Relaxed structures: AgPbCl3

In AgPbCl3, every Ag atom was replaced by Li, Na or Au. Each began in the structure of AgPbCl3, and the atoms and the lattice relaxed within its symmetry.

AgPbCl3 (Pm), relaxed in PBEsol (our DFT code):
{"group": "Pm", "cell": {"a": 5.564, "b": 4.303, "c": 6.848, "beta": 106.98}, "sites": [["Ag", "1a", 0.0144, 0, 0.9878], ["Cl", "1a", 0.5334, 0, 0.052], ["Cl", "1a", 0.8899, 0, 0.6092], ["Cl", "1b", 0.0823, 0.5, 0.2106], ["Pb", "1b", 0.6562, 0.5, 0.3427]]}

AgPbCl3 (Pm), relaxed in optB86b-vdW (VASP):
{"group": "Pm", "cell": {"a": 5.661, "b": 4.219, "c": 6.843, "beta": 107.73}, "sites": [["Ag", "1a", 0.0086, 0, 0.9895], ["Cl", "1a", 0.5282, 0, 0.0348], ["Cl", "1a", 0.9007, 0, 0.6062], ["Cl", "1b", 0.0901, 0.5, 0.2329], ["Pb", "1b", 0.6486, 0.5, 0.3388]]}

LiPbCl3 (Pm), relaxed in PBEsol (our DFT code):
{"group": "Pm", "cell": {"a": 5.406, "b": 4.267, "c": 6.383, "beta": 104.22}, "sites": [["Cl", "1a", 0.519, 0, 0.0495], ["Cl", "1a", 0.9106, 0, 0.6193], ["Cl", "1b", 0.0586, 0.5, 0.1805], ["Li", "1a", 0.0436, 0, 0.9967], ["Pb", "1b", 0.6444, 0.5, 0.3564]]}

LiPbCl3 (Pm), relaxed in optB86b-vdW (VASP):
{"group": "Pm", "cell": {"a": 5.231, "b": 4.328, "c": 6.072, "beta": 99.75}, "sites": [["Cl", "1a", 0.5276, 0, 0.0582], ["Cl", "1a", 0.9459, 0, 0.6051], ["Cl", "1b", 0.0504, 0.5, 0.164], ["Li", "1a", 0.02, 0, 0.9949], ["Pb", "1b", 0.6324, 0.5, 0.38]]}

NaPbCl3 (Pm), relaxed in PBEsol (our DFT code):
{"group": "Pm", "cell": {"a": 5.575, "b": 4.334, "c": 7.39, "beta": 110.39}, "sites": [["Cl", "1a", 0.5404, 0, 0.0519], ["Cl", "1a", 0.8297, 0, 0.6006], ["Cl", "1b", 0.1205, 0.5, 0.2301], ["Na", "1a", 0.0111, 0, 0.9879], ["Pb", "1b", 0.6745, 0.5, 0.3319]]}

NaPbCl3 (Pm), relaxed in optB86b-vdW (VASP):
{"group": "Pm", "cell": {"a": 5.633, "b": 4.283, "c": 7.266, "beta": 109.88}, "sites": [["Cl", "1a", 0.5334, 0, 0.0371], ["Cl", "1a", 0.8438, 0, 0.603], ["Cl", "1b", 0.1188, 0.5, 0.2406], ["Na", "1a", 0.0135, 0, 0.9921], ["Pb", "1b", 0.6666, 0.5, 0.3296]]}

AuPbCl3 (Pm), unstable to distortion according to a learned potential, relaxed in PBEsol (our DFT code):
{"group": "Pm", "cell": {"a": 5.384, "b": 4.455, "c": 6.907, "beta": 108.39}, "sites": [["Au", "1a", 0.7843, 0, 0.8676], ["Cl", "1a", 0.5456, 0, 0.0858], ["Cl", "1a", 0.9988, 0, 0.6346], ["Cl", "1b", 0.1282, 0.5, 0.2414], ["Pb", "1b", 0.7193, 0.5, 0.3729]]}

AuPbCl3 (Pm), unstable to distortion according to a learned potential, relaxed in optB86b-vdW (VASP):
{"group": "Pm", "cell": {"a": 5.364, "b": 4.329, "c": 6.787, "beta": 107.51}, "sites": [["Au", "1a", 0.7918, 0, 0.8658], ["Cl", "1a", 0.0271, 0, 0.635], ["Cl", "1a", 0.534, 0, 0.0825], ["Cl", "1b", 0.1151, 0.5, 0.2344], ["Pb", "1b", 0.7083, 0.5, 0.3846]]}

AuPbCl3 (Pm), held on the lattice of AgPbCl3, relaxed in r2SCAN (our DFT code):
{"group": "Pm", "cell": {"a": 5.645, "b": 4.335, "c": 6.932, "beta": 106.36}, "sites": [["Au", "1a", 0.7846, 0, 0.8665], ["Cl", "1a", 0.0055, 0, 0.6375], ["Cl", "1a", 0.5429, 0, 0.0824], ["Cl", "1b", 0.1137, 0.5, 0.2413], ["Pb", "1b", 0.7295, 0.5, 0.3747]]}

AuPbCl3 (Pm), held on the lattice of AgPbCl3, relaxed in PBEsol (our DFT code):
{"group": "Pm", "cell": {"a": 5.565, "b": 4.303, "c": 6.842, "beta": 106.91}, "sites": [["Au", "1a", 0.7859, 0, 0.8674], ["Cl", "1a", 0.0057, 0, 0.6374], ["Cl", "1a", 0.5406, 0, 0.0805], ["Cl", "1b", 0.1188, 0.5, 0.2425], ["Pb", "1b", 0.7251, 0.5, 0.3745]]}

AuPbCl3 (Pm), held on the lattice of AgPbCl3, relaxed in optB86b-vdW (VASP):
{"group": "Pm", "cell": {"a": 5.67, "b": 4.22, "c": 6.838, "beta": 107.83}, "sites": [["Au", "1a", 0.784, 0, 0.864], ["Cl", "1a", 0.0166, 0, 0.6435], ["Cl", "1a", 0.5321, 0, 0.0715], ["Cl", "1b", 0.1182, 0.5, 0.2469], ["Pb", "1b", 0.7253, 0.5, 0.3764]]}
